Relaxed structures: GeBi2Se2Te2

One point defect at a time was put into GeBi2Se2Te2: Te-on-Se antisite (6-fold site); Bi vacancy (site 1 of 2); Se-on-Bi antisite (site 1 of 2). The perfect cell has 28 atoms. Its lattice was held, and the atoms relaxed.

GeBi2Se2Te2 (R3m), relaxed in rev-vdW-DF2 (VASP):
{"group": "R3m", "cell": {"a": 4.225, "c": 40.416}, "sites": [["Bi", "3a", 0, 0, 0.4274], ["Bi", "3a", 0, 0, 0.9996], ["Ge", "3a", 0, 0, 0.566], ["Se", "3a", 0, 0, 0.7117], ["Se", "3a", 0, 0, 0.8698], ["Te", "3a", 0, 0, 0.1387], ["Te", "3a", 0, 0, 0.2868]]}

A neutral Te-on-Se antisite (6-fold site) in GeBi2Se2Te2 (R3m), 28-atom cell, relaxed in rev-vdW-DF2 (VASP):
{"group": "R3m", "cell": {"a": 8.45, "c": 40.416}, "sites": [["Bi", "3a", 0, 0, 0.4269], ["Bi", "3a", 0, 0, 0.9997], ["Bi", "9b", 0.0078, 0.5039, 0.998], ["Bi", "9b", 0.1709, 0.3419, 0.7629], ["Ge", "3a", 0, 0, 0.5662], ["Ge", "9b", 0.0017, 0.5008, 0.5657], ["Se", "3a", 0, 0, 0.8691], ["Se", "9b", 0.1669, 0.3337, 0.0448], ["Se", "9b", 0.1676, 0.3352, 0.2031], ["Te", "3a", 0, 0, 0.1429], ["Te", "3a", 0, 0, 0.2834], ["Te", "3a", 0, 0, 0.7125], ["Te", "9b", 0.0026, 0.5013, 0.1393], ["Te", "9b", 0.1674, 0.3349, 0.6195]]}

A neutral Bi vacancy (site 1 of 2) in GeBi2Se2Te2 (R3m), 28-atom cell, spin-polarized, relaxed in rev-vdW-DF2 (VASP):
{"group": "R3m", "cell": {"a": 8.45, "c": 40.416}, "sites": [["Bi", "3a", 0, 0, 0.5056], ["Bi", "9b", 0.0059, 0.5029, 0.93], ["Bi", "9b", 0.1671, 0.3341, 0.8327], ["Ge", "3a", 0, 0, 0.0711], ["Ge", "9b", 0.1674, 0.3348, 0.3972], ["Se", "3a", 0, 0, 0.2116], ["Se", "3a", 0, 0, 0.3643], ["Se", "9b", 0.0016, 0.5008, 0.211], ["Se", "9b", 0.0059, 0.503, 0.3696], ["Te", "3a", 0, 0, 0.6394], ["Te", "3a", 0, 0, 0.7856], ["Te", "9b", 0.0173, 0.5086, 0.6387], ["Te", "9b", 0.1673, 0.3347, 0.1191]]}

A neutral Se-on-Bi antisite (site 1 of 2) in GeBi2Se2Te2 (R3m), 28-atom cell, relaxed in rev-vdW-DF2 (VASP):
{"group": "R3m", "cell": {"a": 8.45, "c": 40.416}, "sites": [["Bi", "3a", 0, 0, 0.5042], ["Bi", "9b", 0.1674, 0.3347, 0.8311], ["Bi", "9b", 0.1678, 0.3356, 0.2579], ["Ge", "3a", 0, 0, 0.0675], ["Ge", "9b", 0.1692, 0.3385, 0.3982], ["Se", "3a", 0, 0, 0.2102], ["Se", "3a", 0, 0, 0.3674], ["Se", "3a", 0, 0, 0.9461], ["Se", "9b", 0.002, 0.501, 0.3693], ["Se", "9b", 0.1678, 0.3355, 0.5452], ["Te", "3a", 0, 0, 0.6366], ["Te", "3a", 0, 0, 0.7851], ["Te", "9b", 0.1691, 0.3382, 0.1197], ["Te", "9b", 0.1745, 0.349, 0.9728]]}
